Relaxed structures: Mn3InC

In Mn3InC, a fraction x of the In atoms was replaced by Mg. Every composition used one cell of 10 atoms with 2 of these sites, and the atoms and the lattice relaxed.

Mn6MgInC2 (Fm-3m), spin-polarized, relaxed in r2SCAN (VASP) (doubtful):
{"group": "Fm-3m", "cell": {"a": 8.147}, "sites": [["C", "8c", 0.25, 0.25, 0.25], ["In", "4b", 0, 0, 0.5], ["Mg", "4a", 0, 0, 0], ["Mn", "24d", 0, 0.25, 0.25]]}

Mn3MgC (Pm-3m), spin-polarized, relaxed in PBEsol (VASP):
{"group": "Pm-3m", "cell": {"a": 3.843}, "sites": [["C", "1a", 0, 0, 0], ["Mg", "1b", 0.5, 0.5, 0.5], ["Mn", "3d", 0, 0, 0.5]]}

Mn3MgC (Pm-3m), spin-polarized, relaxed in r2SCAN (VASP) (doubtful):
{"group": "Pm-3m", "cell": {"a": 4.059}, "sites": [["C", "1a", 0, 0, 0], ["Mg", "1b", 0.5, 0.5, 0.5], ["Mn", "3d", 0, 0, 0.5]]}
